Relaxed structures: VAl3

In VAl3, a fraction x of the Al atoms was replaced by Fe. Every composition used one cell of 8 atoms with 6 of these sites, and the atoms and the lattice relaxed.

VAl3 (I4/mmm), relaxed in r2SCAN (VASP):
{"group": "I4/mmm", "cell": {"a": 3.742, "c": 8.235}, "sites": [["Al", "2b", 0, 0, 0.5], ["Al", "4d", 0, 0.5, 0.25], ["V", "2a", 0, 0, 0]]}

VAl2Fe (Fmmm), spin-polarized, relaxed in r2SCAN (VASP):
{"group": "Fmmm", "cell": {"a": 5.419, "b": 5.42, "c": 7.462}, "sites": [["Al", "8f", 0.25, 0.25, 0.25], ["Fe", "4b", 0, 0, 0.5], ["V", "4a", 0, 0, 0]]}

VAl2Fe (Fmmm), spin-polarized, relaxed in PBEsol (VASP):
{"group": "Fmmm", "cell": {"a": 5.432, "b": 5.433, "c": 7.209}, "sites": [["Al", "8f", 0.25, 0.25, 0.25], ["Fe", "4b", 0, 0, 0.5], ["V", "4a", 0, 0, 0]]}

VAlFe2 (F222), spin-polarized, relaxed in r2SCAN (VASP) (doubtful):
{"group": "F222", "cell": {"a": 4.985, "b": 4.988, "c": 8.093}, "sites": [["Al", "4c", 0.25, 0.25, 0.25], ["Fe", "4b", 0, 0, 0.5], ["Fe", "4d", 0.25, 0.25, 0.75], ["V", "4a", 0, 0, 0]]}

VAlFe2 (started in F222), spin-polarized, relaxed in PBEsol (VASP) (doubtful):
{"group": "I-4m2", "cell": {"a": 3.417, "c": 7.967}, "sites": [["Al", "2d", 0, 0.5, 0.75], ["Fe", "2b", 0, 0, 0.5], ["Fe", "2c", 0, 0.5, 0.25], ["V", "2a", 0, 0, 0]]}

V2AlFe5 (C222), spin-polarized, unstable to distortion according to a learned potential, relaxed in PBEsol (VASP) (doubtful):
{"group": "C222", "cell": {"a": 4.878, "b": 7.795, "c": 4.837}, "sites": [["Al", "2b", 0, 0.5, 0], ["Fe", "2a", 0, 0, 0], ["Fe", "2c", 0, 0.5, 0.5], ["Fe", "2d", 0, 0, 0.5], ["Fe", "4k", 0.25, 0.25, 0.2155], ["V", "4k", 0.25, 0.25, 0.7041]]}

VFe3 (Fmmm), spin-polarized, relaxed in r2SCAN (VASP) (doubtful):
{"group": "Fmmm", "cell": {"a": 4.881, "b": 4.884, "c": 8.177}, "sites": [["Fe", "4b", 0, 0, 0.5], ["Fe", "8f", 0.25, 0.25, 0.25], ["V", "4a", 0, 0, 0]]}
